Relaxed structures: TiWSi4

Films of TiWSi4 with (110) faces were cut to different thicknesses. Each has the bulk's composition, and bare surfaces. Indices refer to the conventional cell of the ordered crystal (F222). The in-plane lattice was held at the bulk's, and all atoms relaxed.

The (110) surface of TiWSi4 (F222), 4.1 Å film, relaxed in PBE (VASP):
12
Lattice="4.766 0 0 0 8.5679 0 0 0 16.3349" pbc="T T F"
Si 3.139 3.64 6.991
Si 3.155 7.066 7.001
Si 0.749 2.512 7.07
Ti 0.81 5.356 7.089
Si 0.761 8.203 7.074
W 3.373 1.069 7.497
W 2.704 5.353 8.838
Ti 0.501 1.072 9.246
Si 2.921 2.782 9.334
Si 0.55 3.919 9.261
Si 0.562 6.796 9.265
Si 2.938 7.924 9.344

The (110) surface of TiWSi4 (F222), 6.1 Å film, relaxed in PBE (VASP):
18
Lattice="4.766 0 0 0 8.5679 0 0 0 18.3751" pbc="T T F"
Si 4.699 2.298 6.443
Si 2.387 4.084 6.393
Ti 1.423 6.317 7.257
W 3.717 0.146 7.439
Si 2.356 2.183 7.791
Si 0.066 4.265 7.835
Si 3.826 6.413 8.403
Si 1.333 8.562 8.404
Ti 0.08 2.069 9.188
W 2.463 4.364 9.188
Si 1.099 6.413 9.972
Si 3.593 8.562 9.971
Si 0.094 4.265 10.54
Si 2.569 2.183 10.584
W 1.208 0.146 10.936
Ti 3.503 6.317 11.118
Si 0.226 2.298 11.932
Si 2.538 4.084 11.982

The (110) surface of TiWSi4 (F222), 8.2 Å film, relaxed in PBE (VASP):
24
Lattice="4.766 0 0 0 8.5679 0 0 0 20.4153" pbc="T T F"
Si 0.205 2.027 6.541
Si 2.614 4.349 6.516
Ti 1.321 6.45 7.124
W 3.689 0.045 7.356
Si 2.444 2.217 7.672
Si 0.143 4.214 7.695
Si 1.323 0.037 8.379
Si 3.765 6.345 8.364
Ti 0.08 2.153 9.209
W 2.511 4.27 9.228
Si 1.193 6.434 9.75
Si 3.617 0.015 9.854
Si 0.156 4.299 10.561
Si 2.58 2.15 10.665
Ti 3.693 6.436 11.207
W 1.263 8.554 11.188
Si 2.45 4.321 12.036
Si 0.009 2.061 12.052
Si 1.33 6.501 12.744
Si 3.63 8.498 12.72
W 0.085 4.329 13.059
Ti 2.453 2.166 13.291
Si 1.159 0.065 13.899
Si 3.568 6.311 13.875
